Relaxed structures: GdScFe4

Hydrostatic pressure was applied to GdScFe4. The atoms and the lattice relaxed at each pressure.

GdScFe4 (F-43m), at 3 GPa, spin-polarized, not the ground state, relaxed in PBEsol (VASP):
{"group": "F-43m", "cell": {"a": 6.938}, "sites": [["Fe", "16e", 0.1254, 0.1254, 0.3746], ["Gd", "4d", 0.25, 0.25, 0.75], ["Sc", "4a", 0, 0, 0]]}

GdScFe4 (F-43m), at 6 GPa, spin-polarized, not the ground state, relaxed in PBEsol (VASP):
{"group": "F-43m", "cell": {"a": 6.895}, "sites": [["Fe", "16e", 0.1254, 0.1254, 0.3746], ["Gd", "4d", 0.25, 0.25, 0.75], ["Sc", "4a", 0, 0, 0]]}

GdScFe4 (F-43m), at 12 GPa, spin-polarized, not the ground state, relaxed in PBEsol (VASP):
{"group": "F-43m", "cell": {"a": 6.819}, "sites": [["Fe", "16e", 0.1254, 0.1254, 0.3746], ["Gd", "4d", 0.25, 0.25, 0.75], ["Sc", "4a", 0, 0, 0]]}
